Relaxed structures: GaAl5N5P

In GaAl5N5P, every P atom was replaced by As or Sb. Each began in the structure of GaAl5N5P, and the atoms and the lattice relaxed within its symmetry.

GaAl5N5P (R3), relaxed in SG4 (VASP):
{"group": "R3", "cell": {"a": 5.611, "c": 15.666}, "sites": [["Al", "3a", 0, 0, 0.1538], ["Al", "3a", 0, 0, 0.4933], ["Al", "9b", 0.0081, 0.622, 0.3376], ["Ga", "3a", 0, 0, 0.8395], ["N", "3a", 0, 0, 0.6209], ["N", "3a", 0, 0, 0.9666], ["N", "9b", 0.0036, 0.663, 0.4589], ["P", "3a", 0, 0, 0.2964]]}

GaAl5N5P (R3), relaxed in LDA (Quantum ESPRESSO):
{"group": "R3", "cell": {"a": 5.582, "c": 15.605}, "sites": [["Al", "3a", 0, 0, 0.1539], ["Al", "3a", 0, 0, 0.494], ["Al", "9b", 0.0079, 0.6232, 0.3376], ["Ga", "3a", 0, 0, 0.8393], ["N", "3a", 0, 0, 0.6213], ["N", "3a", 0, 0, 0.9664], ["N", "9b", 0.0034, 0.6738, 0.7921], ["P", "3a", 0, 0, 0.2959]]}

GaAl5N5As (R3), relaxed in PBEsol (VASP):
{"group": "R3", "cell": {"a": 5.662, "c": 15.815}, "sites": [["Al", "3a", 0, 0, 0.1524], ["Al", "3a", 0, 0, 0.4925], ["Al", "9b", 0.0087, 0.6139, 0.3382], ["As", "3a", 0, 0, 0.2974], ["Ga", "3a", 0, 0, 0.8398], ["N", "3a", 0, 0, 0.6205], ["N", "3a", 0, 0, 0.9668], ["N", "9b", 0.0046, 0.6611, 0.4587]]}

GaAl5N5As (R3), relaxed in SG4 (VASP):
{"group": "R3", "cell": {"a": 5.649, "c": 15.773}, "sites": [["Al", "3a", 0, 0, 0.1524], ["Al", "3a", 0, 0, 0.492], ["Al", "9b", 0.009, 0.6126, 0.3383], ["As", "3a", 0, 0, 0.2978], ["Ga", "3a", 0, 0, 0.84], ["N", "3a", 0, 0, 0.62], ["N", "3a", 0, 0, 0.9668], ["N", "9b", 0.0047, 0.6609, 0.4587]]}

GaAl5N5As (R3), relaxed in LDA (Quantum ESPRESSO):
{"group": "R3", "cell": {"a": 5.619, "c": 15.707}, "sites": [["Al", "3a", 0, 0, 0.1524], ["Al", "3a", 0, 0, 0.4929], ["Al", "9b", 0.0087, 0.6145, 0.3382], ["As", "3a", 0, 0, 0.2971], ["Ga", "3a", 0, 0, 0.8399], ["N", "3a", 0, 0, 0.6205], ["N", "3a", 0, 0, 0.9667], ["N", "9b", 0.0049, 0.6613, 0.4587]]}

GaAl5N5Sb (R3), relaxed in PBEsol (VASP):
{"group": "R3", "cell": {"a": 5.755, "c": 16.087}, "sites": [["Al", "3a", 0, 0, 0.15], ["Al", "3a", 0, 0, 0.4902], ["Al", "9b", 0.0099, 0.5874, 0.3394], ["Ga", "3a", 0, 0, 0.8405], ["N", "3a", 0, 0, 0.6179], ["N", "3a", 0, 0, 0.9664], ["N", "9b", 0.0065, 0.6534, 0.4583], ["Sb", "3a", 0, 0, 0.302]]}

GaAl5N5Sb (R3), relaxed in SG4 (VASP):
{"group": "R3", "cell": {"a": 5.739, "c": 16.048}, "sites": [["Al", "3a", 0, 0, 0.1502], ["Al", "3a", 0, 0, 0.4895], ["Al", "9b", 0.0101, 0.5845, 0.3395], ["Ga", "3a", 0, 0, 0.8407], ["N", "3a", 0, 0, 0.6171], ["N", "3a", 0, 0, 0.9661], ["N", "9b", 0.0064, 0.6526, 0.4583], ["Sb", "3a", 0, 0, 0.3028]]}

GaAl5N5Sb (R3), relaxed in LDA (Quantum ESPRESSO):
{"group": "R3", "cell": {"a": 5.71, "c": 15.963}, "sites": [["Al", "3a", 0, 0, 0.1499], ["Al", "3a", 0, 0, 0.4905], ["Al", "9b", 0.0099, 0.5897, 0.3393], ["Ga", "3a", 0, 0, 0.8406], ["N", "3a", 0, 0, 0.6181], ["N", "3a", 0, 0, 0.9664], ["N", "9b", 0.0067, 0.654, 0.4583], ["Sb", "3a", 0, 0, 0.3014]]}
